Relaxed structures: Co2ZrSi2

In Co2ZrSi2, one Zr atom in 5 was replaced by Mn or Sr. All runs used one cell of 25 atoms, in which the atoms and the lattice relaxed.

Mn substituting for Zr in Co2ZrSi2 (I4/mmm), 1 in 5, spin-polarized, relaxed in r2SCAN:
{"group": "I4/m", "cell": {"a": 8.311, "c": 9.574}, "sites": [["Co", "4d", 0, 0.5, 0.25], ["Co", "16i", 0.0997, 0.2003, 0.2484], ["Mn", "2a", 0, 0, 0], ["Si", "4e", 0, 0, 0.3772], ["Si", "16i", 0.1008, 0.7003, 0.1231], ["Zr", "8h", 0.0999, 0.7002, 0.5]]}

Mn substituting for Zr in Co2ZrSi2 (I4/mmm), 1 in 5, spin-polarized, relaxed in PBEsol:
{"group": "I4/m", "cell": {"a": 8.254, "c": 9.57}, "sites": [["Co", "4d", 0, 0.5, 0.25], ["Co", "16i", 0.0997, 0.2003, 0.2493], ["Mn", "2a", 0, 0, 0], ["Si", "4e", 0, 0, 0.3781], ["Si", "16i", 0.1003, 0.7017, 0.1223], ["Zr", "8h", 0.0985, 0.6993, 0.5]]}

Sr substituting for Zr in Co2ZrSi2 (I4/mmm), 1 in 5, relaxed in r2SCAN:
{"group": "I4/m", "cell": {"a": 8.431, "c": 9.634}, "sites": [["Co", "4d", 0, 0.5, 0.25], ["Co", "16i", 0.1007, 0.2019, 0.2499], ["Si", "4e", 0, 0, 0.3752], ["Si", "16i", 0.1009, 0.6955, 0.1249], ["Sr", "2a", 0, 0, 0], ["Zr", "8h", 0.1023, 0.703, 0.5]]}

Sr substituting for Zr in Co2ZrSi2 (I4/mmm), 1 in 5, relaxed in PBEsol:
{"group": "I4/m", "cell": {"a": 8.388, "c": 9.611}, "sites": [["Co", "4d", 0, 0.5, 0.25], ["Co", "16i", 0.1007, 0.2018, 0.2501], ["Si", "4e", 0, 0, 0.3759], ["Si", "16i", 0.1008, 0.6958, 0.1242], ["Sr", "2a", 0, 0, 0], ["Zr", "8h", 0.102, 0.7024, 0.5]]}

Sr substituting for Zr in Co2ZrSi2 (I4/mmm), 1 in 5, relaxed in HSE12s:
{"group": "I4/m", "cell": {"a": 8.42, "c": 9.472}, "sites": [["Co", "4d", 0, 0.5, 0.25], ["Co", "16i", 0.101, 0.2018, 0.2499], ["Si", "4e", 0, 0, 0.3724], ["Si", "16i", 0.1004, 0.6961, 0.1277], ["Sr", "2a", 0, 0, 0], ["Zr", "8h", 0.1016, 0.7042, 0.5]]}

Sr substituting for Zr in Co2ZrSi2 (I4/mmm), 1 in 5, relaxed in HSE06:
{"group": "I4/m", "cell": {"a": 8.407, "c": 9.56}, "sites": [["Co", "4d", 0, 0.5, 0.25], ["Co", "16i", 0.1009, 0.2018, 0.2498], ["Si", "4e", 0, 0, 0.3737], ["Si", "16i", 0.1006, 0.6959, 0.1265], ["Sr", "2a", 0, 0, 0], ["Zr", "8h", 0.1023, 0.7037, 0.5]]}
